Computed properties of Ag3CuZn12 (P4/mmm)

The starting structure is a calculated one from the Alexandria database (agm005892206).

Structure relaxed by r2SCAN in a DFT program. Relaxed separately: PBEsol and the machine-learned potential PET-OMat-S.

Computing times, on virtual CPUs of a shared AMD EPYC server
Method | k-points | One run
r2SCAN | 8×8×2 | 1.8 min on 1 CPU
PBEsol | 8×8×2 | 66 s on 1 CPU
r2SCAN+rVV10 | 8×8×2 | 35 s on 2 CPUs
PET-OMat-S | n/a | under 1 s on 1 CPU
One run is the wall time to compute the 16-atom cell from scratch, at fixed geometry with those k-points, plus any analysis of its bands, orbitals and charges, which differs between methods.

The density of states is a broadened average over interpolated bands, and can be 20% or more from the value at the Fermi level itself.

Tetragonal, P4/mmm (No. 123), with a = 3.873 Å, c = 15.345 Å
Cu 1a (0, 0, 0)
Zn 1c (1/2, 1/2, 0), 1d (1/2, 1/2, 1/2), 2h (1/2, 1/2, 0.2452), 4i (0, 1/2, 0.1154), 4i (0, 1/2, 0.3722)
Ag 1b (0, 0, 1/2), 2g (0, 0, 0.2440)

Property | r2SCAN | PBEsol | PET-OMat-S
Formation energy (eV/atom) | −0.006 | −0.025 | −0.022
Bulk modulus (GPa) | n/a | 103 | 80
Density of states within 0.4 eV of E_F (states/eV per atom) | 0.26 | 0.28 | n/a

At 0 K, PBEsol finds no imaginary vibration at the zone centre.